Relaxed structures: CdZrF6

Films of CdZrF6 with (001) faces were cut to different thicknesses. Each has the bulk's composition, and bare surfaces. The in-plane lattice was held at the bulk's, and all atoms relaxed.

CdZrF6 (Fm-3m), relaxed in HSE06:
{"group": "Fm-3m", "cell": {"a": 8.481}, "sites": [["Cd", "4a", 0, 0, 0], ["F", "24e", 0, 0, 0.2633], ["Zr", "4b", 0, 0, 0.5]]}

CdZrF6 (Fm-3m), relaxed in PBEsol:
{"group": "Fm-3m", "cell": {"a": 8.448}, "sites": [["Cd", "4a", 0, 0, 0], ["F", "24e", 0, 0, 0.2624], ["Zr", "4b", 0, 0, 0.5]]}

CdZrF6 (Fm-3m), relaxed in r2SCAN+rVV10:
{"group": "Fm-3m", "cell": {"a": 8.44}, "sites": [["Cd", "4a", 0, 0, 0], ["F", "24e", 0, 0, 0.2619], ["Zr", "4b", 0, 0, 0.5]]}

The (001) surface of CdZrF6 (Fm-3m), 4.2 Å film, relaxed in HSE06:
8
Lattice="5.9971 0 0 0 5.9971 0 0 0 17.0144" pbc="T T F"
F 0 0 6.574
Zr 0 0 8.507
F 1.467 1.467 8.507
F 4.53 1.467 8.507
Cd 2.999 2.999 8.507
F 1.467 4.53 8.507
F 4.53 4.53 8.507
F 0 0 10.441

The (001) surface of CdZrF6 (Fm-3m), 4.2 Å film, relaxed in PBEsol:
8
Lattice="5.9737 0 0 0 5.9737 0 0 0 17.0144" pbc="T T F"
F 0 0 6.572
Zr 0 0 8.507
F 1.466 1.466 8.507
F 4.508 1.466 8.507
Cd 2.987 2.987 8.507
F 1.466 4.508 8.507
F 4.508 4.508 8.507
F 0 0 10.443

The (001) surface of CdZrF6 (Fm-3m), 4.2 Å film, relaxed in r2SCAN:
8
Lattice="5.9847 0 0 0 5.9847 0 0 0 17.0144" pbc="T T F"
F 0 0 6.567
Zr 0 0 8.507
F 1.469 1.469 8.507
F 4.516 1.469 8.507
Cd 2.992 2.992 8.507
F 1.469 4.516 8.507
F 4.516 4.516 8.507
F 0 0 10.447

The (001) surface of CdZrF6 (Fm-3m), 4.2 Å film, relaxed in r2SCAN+rVV10:
8
Lattice="5.9679 0 0 0 5.9679 0 0 0 17.0144" pbc="T T F"
F 0 0 6.568
Zr 0 0 8.507
F 1.465 1.465 8.507
F 4.503 1.465 8.507
Cd 2.984 2.984 8.507
F 1.465 4.503 8.507
F 4.503 4.503 8.507
F 0 0 10.447

The (001) surface of CdZrF6 (Fm-3m), 8.4 Å film, relaxed in HSE06:
16
Lattice="5.9971 0 0 0 5.9971 0 0 0 21.2385" pbc="T T F"
F 0 0 6.385
Zr 0 0 8.282
F 1.441 1.441 8.4
F 4.556 1.441 8.4
F 1.441 4.556 8.4
F 4.556 4.556 8.4
Cd 2.999 2.999 8.72
F 0 0 10.355
F 2.999 2.999 10.884
Cd 0 0 12.518
F 1.557 1.557 12.839
F 4.44 1.557 12.839
F 1.557 4.44 12.839
F 4.44 4.44 12.839
Zr 2.999 2.999 12.957
F 2.999 2.999 14.854

The (001) surface of CdZrF6 (Fm-3m), 8.4 Å film, relaxed in PBEsol:
16
Lattice="5.9737 0 0 0 5.9737 0 0 0 21.2385" pbc="T T F"
F 0 0 6.386
Zr 0 0 8.285
F 1.441 1.441 8.4
F 4.532 1.441 8.4
F 1.441 4.532 8.4
F 4.532 4.532 8.4
Cd 2.987 2.987 8.729
F 0 0 10.356
F 2.987 2.987 10.882
Cd 0 0 12.509
F 1.546 1.546 12.839
F 4.428 1.546 12.839
F 1.546 4.428 12.839
F 4.428 4.428 12.839
Zr 2.987 2.987 12.953
F 2.987 2.987 14.853

The (001) surface of CdZrF6 (Fm-3m), 8.4 Å film, relaxed in r2SCAN:
16
Lattice="5.9847 0 0 0 5.9847 0 0 0 21.2385" pbc="T T F"
F 0 0 6.381
Zr 0 0 8.285
F 1.445 1.445 8.402
F 4.54 1.445 8.402
F 1.445 4.54 8.402
F 4.54 4.54 8.402
Cd 2.992 2.992 8.718
F 0 0 10.36
F 2.992 2.992 10.878
Cd 0 0 12.52
F 1.548 1.548 12.837
F 4.437 1.548 12.837
F 1.548 4.437 12.837
F 4.437 4.437 12.837
Zr 2.992 2.992 12.953
F 2.992 2.992 14.857

The (001) surface of CdZrF6 (Fm-3m), 8.4 Å film, relaxed in r2SCAN+rVV10:
16
Lattice="5.9679 0 0 0 5.9679 0 0 0 21.2385" pbc="T T F"
F 0 0 6.385
Zr 0 0 8.289
F 1.442 1.442 8.409
F 4.526 1.442 8.409
F 1.442 4.526 8.409
F 4.526 4.526 8.409
Cd 2.984 2.984 8.724
F 0 0 10.361
F 2.984 2.984 10.878
Cd 0 0 12.515
F 1.542 1.542 12.83
F 4.426 1.542 12.83
F 1.542 4.426 12.83
F 4.426 4.426 12.83
Zr 2.984 2.984 12.949
F 2.984 2.984 14.853

The (001) surface of CdZrF6 (Fm-3m), 12.7 Å film, relaxed in HSE06:
24
Lattice="5.9971 0 0 0 5.9971 0 0 0 25.4625" pbc="T T F"
F 0 0 6.492
Zr 0 0 8.398
F 1.443 1.443 8.434
F 4.555 1.443 8.434
F 1.443 4.555 8.434
F 4.555 4.555 8.434
Cd 2.999 2.999 8.561
F 0 0 10.458
F 2.999 2.999 10.733
Cd 0 0 12.731
F 1.58 1.58 12.731
F 4.417 1.58 12.731
Zr 2.999 2.999 12.731
F 1.58 4.417 12.731
F 4.417 4.417 12.731
F 2.999 2.999 14.73
F 0 0 15.004
Cd 2.999 2.999 16.902
F 1.443 1.443 17.029
F 4.555 1.443 17.029
F 1.443 4.555 17.029
F 4.555 4.555 17.029
Zr 0 0 17.065
F 0 0 18.97

The (001) surface of CdZrF6 (Fm-3m), 12.7 Å film, relaxed in PBEsol:
24
Lattice="5.9737 0 0 0 5.9737 0 0 0 25.4625" pbc="T T F"
F 0 0 6.506
Zr 0 0 8.413
F 1.442 1.442 8.444
F 4.531 1.442 8.444
F 1.442 4.531 8.444
F 4.531 4.531 8.444
Cd 2.987 2.987 8.573
F 0 0 10.474
F 2.987 2.987 10.734
Cd 0 0 12.731
F 1.569 1.569 12.731
F 4.405 1.569 12.731
Zr 2.987 2.987 12.731
F 1.569 4.405 12.731
F 4.405 4.405 12.731
F 2.987 2.987 14.728
F 0 0 14.989
Cd 2.987 2.987 16.889
Zr 0 0 17.049
F 1.442 1.442 17.019
F 4.531 1.442 17.019
F 1.442 4.531 17.019
F 4.531 4.531 17.019
F 0 0 18.957

The (001) surface of CdZrF6 (Fm-3m), 12.7 Å film, relaxed in r2SCAN:
24
Lattice="5.9847 0 0 0 5.9847 0 0 0 25.4625" pbc="T T F"
F 0 0 6.5
Zr 0 0 8.412
F 1.445 1.445 8.446
F 4.539 1.445 8.446
F 1.445 4.539 8.446
F 4.539 4.539 8.446
Cd 2.992 2.992 8.561
F 0 0 10.476
F 2.992 2.992 10.728
Cd 0 0 12.731
F 1.571 1.571 12.731
F 4.414 1.571 12.731
Zr 2.992 2.992 12.731
F 1.571 4.414 12.731
F 4.414 4.414 12.731
F 2.992 2.992 14.735
F 0 0 14.986
Cd 2.992 2.992 16.901
F 1.445 1.445 17.016
F 4.539 1.445 17.016
F 1.445 4.539 17.016
F 4.539 4.539 17.016
Zr 0 0 17.051
F 0 0 18.963

The (001) surface of CdZrF6 (Fm-3m), 12.7 Å film, relaxed in r2SCAN+rVV10:
24
Lattice="5.9679 0 0 0 5.9679 0 0 0 25.4625" pbc="T T F"
F 0 0 6.514
Zr 0 0 8.427
F 1.443 1.443 8.463
F 4.525 1.443 8.463
F 1.443 4.525 8.463
F 4.525 4.525 8.463
Cd 2.984 2.984 8.569
F 0 0 10.487
F 2.984 2.984 10.73
Cd 0 0 12.731
F 1.564 1.564 12.731
F 4.404 1.564 12.731
Zr 2.984 2.984 12.731
F 1.564 4.404 12.731
F 4.404 4.404 12.731
F 2.984 2.984 14.732
F 0 0 14.976
Cd 2.984 2.984 16.893
Zr 0 0 17.036
F 1.443 1.443 17
F 4.525 1.443 17
F 1.443 4.525 17
F 4.525 4.525 17
F 0 0 18.948

The (001) surface of CdZrF6 (Fm-3m), 16.9 Å film, relaxed in HSE06:
32
Lattice="5.9971 0 0 0 5.9971 0 0 0 29.6865" pbc="T T F"
F 0 0 6.429
Zr 0 0 8.331
F 1.442 1.442 8.406
F 4.555 1.442 8.406
F 1.442 4.555 8.406
F 4.555 4.555 8.406
Cd 2.999 2.999 8.629
F 0 0 10.396
F 2.999 2.999 10.8
Cd 0 0 12.61
F 1.58 1.58 12.758
F 4.417 1.58 12.758
Zr 2.999 2.999 12.822
F 1.58 4.417 12.758
F 4.417 4.417 12.758
F 2.999 2.999 14.813
F 0 0 14.873
Zr 0 0 16.865
F 1.419 1.419 16.928
F 4.578 1.419 16.928
F 1.419 4.578 16.928
F 4.578 4.578 16.928
Cd 2.999 2.999 17.077
F 0 0 18.887
F 2.999 2.999 19.291
Cd 0 0 21.058
F 1.556 1.556 21.281
F 4.441 1.556 21.281
F 1.556 4.441 21.281
F 4.441 4.441 21.281
Zr 2.999 2.999 21.356
F 2.999 2.999 23.257

The (001) surface of CdZrF6 (Fm-3m), 16.9 Å film, relaxed in PBEsol:
32
Lattice="5.9737 0 0 0 5.9737 0 0 0 29.6865" pbc="T T F"
F 0 0 6.447
Zr 0 0 8.351
F 1.442 1.442 8.423
F 4.532 1.442 8.423
F 1.442 4.532 8.423
F 4.532 4.532 8.423
Cd 2.987 2.987 8.654
F 0 0 10.415
F 2.987 2.987 10.815
Cd 0 0 12.613
F 1.568 1.568 12.77
F 4.405 1.568 12.77
Zr 2.987 2.987 12.836
F 1.568 4.405 12.77
F 4.405 4.405 12.77
F 2.987 2.987 14.827
F 0 0 14.859
Zr 0 0 16.851
F 1.419 1.419 16.916
F 4.555 1.419 16.916
F 1.419 4.555 16.916
F 4.555 4.555 16.916
Cd 2.987 2.987 17.074
F 0 0 18.872
F 2.987 2.987 19.272
Cd 0 0 21.032
F 1.545 1.545 21.264
F 4.429 1.545 21.264
Zr 2.987 2.987 21.336
F 1.545 4.429 21.264
F 4.429 4.429 21.264
F 2.987 2.987 23.239

The (001) surface of CdZrF6 (Fm-3m), 16.9 Å film, relaxed in r2SCAN:
32
Lattice="5.9847 0 0 0 5.9847 0 0 0 29.6865" pbc="T T F"
F 0 0 6.435
Zr 0 0 8.343
F 1.445 1.445 8.419
F 4.539 1.445 8.419
F 1.445 4.539 8.419
F 4.539 4.539 8.419
Cd 2.992 2.992 8.638
F 0 0 10.411
F 2.992 2.992 10.804
Cd 0 0 12.613
F 1.57 1.57 12.767
F 4.415 1.57 12.767
Zr 2.992 2.992 12.831
F 1.57 4.415 12.767
F 4.415 4.415 12.767
F 2.992 2.992 14.828
F 0 0 14.858
Zr 0 0 16.856
F 1.422 1.422 16.92
F 4.562 1.422 16.92
F 1.422 4.562 16.92
F 4.562 4.562 16.92
Cd 2.992 2.992 17.073
F 0 0 18.882
F 2.992 2.992 19.275
Cd 0 0 21.049
F 1.547 1.547 21.268
F 4.438 1.547 21.268
Zr 2.992 2.992 21.343
F 1.547 4.438 21.268
F 4.438 4.438 21.268
F 2.992 2.992 23.252

The (001) surface of CdZrF6 (Fm-3m), 16.9 Å film, relaxed in r2SCAN+rVV10:
32
Lattice="5.9679 0 0 0 5.9679 0 0 0 29.6865" pbc="T T F"
F 0 0 6.451
Zr 0 0 8.359
F 1.443 1.443 8.438
F 4.525 1.443 8.438
F 1.443 4.525 8.438
F 4.525 4.525 8.438
Cd 2.984 2.984 8.655
F 0 0 10.423
F 2.984 2.984 10.816
Cd 0 0 12.616
F 1.564 1.564 12.776
F 4.404 1.564 12.776
Zr 2.984 2.984 12.841
F 1.564 4.404 12.776
F 4.404 4.404 12.776
F 2.984 2.984 14.835
F 0 0 14.852
Zr 0 0 16.846
F 1.42 1.42 16.911
F 4.547 1.42 16.911
F 1.42 4.547 16.911
F 4.547 4.547 16.911
Cd 2.984 2.984 17.071
F 0 0 18.87
F 2.984 2.984 19.264
Cd 0 0 21.031
F 1.541 1.541 21.248
F 4.427 1.541 21.248
F 1.541 4.427 21.248
F 4.427 4.427 21.248
Zr 2.984 2.984 21.328
F 2.984 2.984 23.236
